Computed properties of LiGaSSe (I212121)

This crystal was built from CuGaSSe (I212121; itself made from CuGaSe2 by substitution) by replacing Cu by Li.

GPAW relaxed the cell in PBE, with GPAW's PBE PAW data sets, plane waves to 550 eV, Gaussian smearing of 0.02 eV. That geometry also served for the hybrid HSE06 (VASP) and rSCAN (VASP). A copy was also relaxed with the machine-learned potential SevenNet-0.

Computing times, on virtual CPUs of a shared server
Method | k-points | One run
PBE (GPAW) | 6×6×6 | 1.8 min on 2 CPUs
rSCAN (VASP) | 6×6×6 | not given
HSE06 (VASP) | 3×3×3 | not given
SevenNet-0 | n/a | under 1 s on 1 CPU
One run is the wall time to compute the 8-atom cell from scratch, at fixed geometry with those k-points, plus any analysis of its bands, orbitals and charges, which differs between methods.

The formation energy's elemental references include the S8 molecule.

Property | Method and value
Band gap (eV) | PBE gives 2.41, HSE06 gives 3.44, rSCAN gives 2.84
Formation energy (eV/atom) | PBE gives −0.974, SevenNet-0 gives −0.967
Volume per atom (Å³) | PBE gives 22.41, SevenNet-0 gives 22.27
Bulk modulus (GPa) | PBE gives 40, SevenNet-0 gives 35
Harmonic-mean electron mass (m_e) | PBE gives 0.294
Harmonic-mean hole mass (m_e) | PBE gives 0.52
Shear modulus (GPa) | PBE gives 20, SevenNet-0 gives 17

In PBE the gap is direct; the valence edge is mainly S p and Se p.

At 0 K, PBE finds no imaginary vibration at the zone centre.

data_LiGaSSe
_symmetry_space_group_name_H-M 'I212121'
_symmetry_Int_Tables_number 24
_cell_length_a 5.714
_cell_length_b 5.847
_cell_length_c 10.731
_cell_angle_alpha 90
_cell_angle_beta 90
_cell_angle_gamma 90
loop_
_atom_site_label
_atom_site_fract_x
_atom_site_fract_y
_atom_site_fract_z
S1 0.25 0.5275 0
Li1 0 0.25 0.1102
Ga1 0 0.25 0.6225
Se1 0.2565 0 0.25

Li has 2 S at 2.46 and 2 Se at 2.56 Å; Ga has 2 S at 2.34 and 2 Se at 2.44 Å.